Crystal record: Cs2Sr2PBi (P4mm)

Cs2Sr2PBi was derived from Cs2Sr2PAs (P4mm) by replacing As by Bi.

How was it computed?
We optimised the atoms and lattice with plane-wave r2SCAN in our DFT code, keeping the symmetry. We then ran the hybrid HSE06 (VASP) on the result. For comparison we relaxed it with PBEsol (our DFT code) and the machine-learned potential SevenNet-l3i5.

Computing times, on virtual CPUs of a shared AMD EPYC server
Method | k-points | One run
r2SCAN (our DFT code) | 5×5×3 | 34 s on 1 CPU
PBEsol (our DFT code) | 5×5×3 | 19 s on 1 CPU
mBJ (VASP) | 5×5×3 | not given
mBEEF (VASP) | 5×5×3 | not given
HSE06 (VASP) | 3×3×2 | not given
HSE12 (our DFT code) | 3×3×2 | 64 s on 1 CPU
SevenNet-l3i5 | n/a | under 1 s on 1 CPU
One run is the wall time to compute the 6-atom cell from scratch, at fixed geometry with those k-points, plus any analysis of its bands, orbitals and charges, which differs between methods.

Spin-orbit coupling is left out of the properties listed below, though the crystal holds Bi. The formation energy's elemental references include orthorhombic P.

Where are the atoms?
The crystal is tetragonal (P4mm). Its primitive cell in fractional coordinates:
a, b, c = 5.561, 5.561, 8.659 Å; α, β, γ = 90°, 90°, 90°
P 0.5 0.5 0.7982
Bi 0 0 0.4228
Sr 0.5 0 0.6409
Sr 0 0.5 0.6409
Cs 0 0 0.9914
Cs 0.5 0.5 0.24

What is known of its stability?
At 0 K, r2SCAN finds a vibration that is very soft or unstable.

What does the calculation predict?
Property | Method and value
Band gap (eV) | r2SCAN gives 1.39, HSE06 gives 1.53, PBEsol gives 0.96
Formation energy (eV/atom) | r2SCAN gives −0.896, PBEsol gives −0.727, SevenNet-l3i5 gives −0.707
Volume per atom (Å³) | r2SCAN gives 44.63, PBEsol gives 42.66, SevenNet-l3i5 gives 46.19
Bulk modulus (GPa) | PBEsol gives 17, SevenNet-l3i5 gives 17
Harmonic-mean electron mass (m_e) | r2SCAN gives 0.222, PBEsol gives 0.189
Harmonic-mean hole mass (m_e) | PBEsol gives 0.75

In r2SCAN the gap is direct; the valence edge is mainly Bi p. mBJ in the program VASP disagrees on the band gap, giving 1.92 eV.